Crystal record: ErFeB4 (Pbam)

The starting structure is Materials Project mp-1191434.

Method
VASP relaxed the atoms and the lattice in PBE, with PBE PAW potentials (B, Fe_pv, Er_3), a 520 eV cutoff, Gaussian smearing of 0.1 eV and 5×3×8 k-points along the computed cell's own vectors. The spins are collinear and spin–orbit coupling is left out, so no moment has an orbital part. An atom's moment is the part within a sphere round it, so the atoms' moments needn't add up to the cell's.

Computing times, on virtual CPUs of a shared server
Method | k-points | Work | Runs | Total CPU time
PBE (VASP) | 5×3×8 | 1 cell of 24 atoms, relaxed | 4 | 2.2 h
A total includes any relaxation, mostly from another method's geometry, and further runs for band edges, spin states, other properties or references, whose cells and meshes can differ.

The 4f electrons of Er are frozen in the core, as in Er³⁺, so no computed moment includes theirs. By Hund's rules the free ion has 9 μB, from spin and orbit together, and a crystal's field can lower that. The PBE formation energy is against the pure elements, each relaxed by the same method, and has no fitted corrections. In a test on known compounds, such values lay typically 0.05 eV per atom from measured enthalpies, and over 0.18 in one case of ten. It doesn't show whether the crystal is stable against other compounds.

Structure
The crystal is orthorhombic (Pbam). Its 24-atom cell in JSON:
{"lattice_angstrom": [[5.8619, 0.0, 0.0], [0.0, 11.3385, 0.0], [0.0, 0.0, 3.3509]], "species": ["B", "B", "B", "B", "B", "B", "B", "B", "B", "B", "B", "B", "B", "B", "B", "B", "Fe", "Fe", "Fe", "Fe", "Er", "Er", "Er", "Er"], "fractional": [[0.783, 0.1839, 0.5], [0.217, 0.8161, 0.5], [0.283, 0.3161, 0.5], [0.717, 0.6839, 0.5], [0.8615, 0.0317, 0.5], [0.1385, 0.9683, 0.5], [0.3615, 0.4683, 0.5], [0.6385, 0.5317, 0.5], [0.8884, 0.4538, 0.5], [0.1116, 0.5462, 0.5], [0.3884, 0.0462, 0.5], [0.6116, 0.9538, 0.5], [0.9757, 0.3092, 0.5], [0.0243, 0.6908, 0.5], [0.4757, 0.1908, 0.5], [0.5243, 0.8092, 0.5], [0.6331, 0.0886, 0.0], [0.3669, 0.9114, 0.0], [0.1331, 0.4114, 0.0], [0.8669, 0.5886, 0.0], [0.6269, 0.3497, 0.0], [0.3731, 0.6503, 0.0], [0.1269, 0.1503, 0.0], [0.8731, 0.8497, 0.0]]}

Spin moments in μB, without the 4f electrons of Er, in the same order of atoms:
PBE: 0.00 0.00 0.00 0.00 0.00 0.00 0.00 0.00 0.00 0.00 0.00 0.00 0.00 0.00 0.00 0.00 0.00 0.00 0.00 0.00 0.00 0.00 0.00 0.00

Results
Property | Method and value
Net spin moment of the 24-atom cell, without the 4f electrons of Er | PBE gives 0.00 μB
Formation energy | PBE gives −0.642 eV/atom
Volume | PBE gives 9.28 Å³ per atom

In PBE the state given has no atom with a moment of 0.1 μB or more, and no gap or one of under 0.1 eV. Its spins started with sizes of 3 μB on Fe. The crystal was first relaxed from a start with parallel spins, and two other patterns of signs were then tried at that geometry. Both ended with much the same moments as the first. An order that wasn't tried may lie lower. The relaxation kept the symmetry of the atoms and their starting spins. Any distortions of under 0.02 Å were then averaged out.